Crystal record: Sr4ZrPb3O12 (P-1)

Sr4ZrPb3O12 was derived from SrZrO3 (Pnma) by replacing 75% of the Zr by Pb in an ordered pattern.

Method
The geometry is from r2SCAN (our DFT code, 500 eV cutoff) under symmetry constraints. Single-point runs followed with the hybrid HSE06 (our DFT code). Values from PBEsol (our DFT code) follow a separate relaxation.

Computing times, on virtual CPUs of a shared AMD EPYC server
Method | k-points | One run
r2SCAN (our DFT code) | 4×3×4 | 98 s on 1 CPU
PBEsol (our DFT code) | 4×3×4 | 52 s on 1 CPU
rSCAN (VASP) | 4×3×4 | not given
mBEEF (VASP) | 4×3×4 | not given
HSE06 (our DFT code) | 2×2×2 | 70 s on 1 CPU
One run is the wall time to compute the 20-atom cell from scratch, at fixed geometry with those k-points, plus any analysis of its bands, orbitals and charges, which differs between methods.

Spin-orbit coupling is left out of the properties listed below, though the crystal holds Pb.

Structure
data_Sr4ZrPb3O12
_symmetry_space_group_name_H-M 'P-1'
_symmetry_Int_Tables_number 2
_cell_length_a 5.85
_cell_length_b 5.957
_cell_length_c 8.317
_cell_angle_alpha 89.69
_cell_angle_beta 89.99
_cell_angle_gamma 89.94
loop_
_atom_site_label
_atom_site_fract_x
_atom_site_fract_y
_atom_site_fract_z
O1 0.5839 0.4731 0.2553
O2 0.095 0.0324 0.7496
O3 0.7053 0.2162 0.5449
O4 0.2146 0.2944 0.4567
O5 0.2009 0.2964 0.0516
O6 0.2989 0.7965 0.0499
Sr1 0.4867 0.0442 0.2522
Sr2 0.0081 0.5437 0.2529
Pb1 0 0 0
Pb2 0.5 0.5 0
Zr1 0.5 0.5 0.5
Pb3 0 0 0.5

Stability
At 0 K, r2SCAN finds no imaginary vibration at the zone centre.

Properties
Property | Method and value
Band gap (eV) | r2SCAN gives 1.69, HSE06 gives 2.29, PBEsol gives 1.39
Formation energy (eV/atom) | r2SCAN gives −2.351, PBEsol gives −2.197
Volume per atom (Å³) | r2SCAN gives 14.49, PBEsol gives 14.38
Mean static permittivity | r2SCAN gives 23.0, PBEsol gives 25.4

In r2SCAN the valence edge is mainly O p; the conduction edge is mainly O p and Pb s.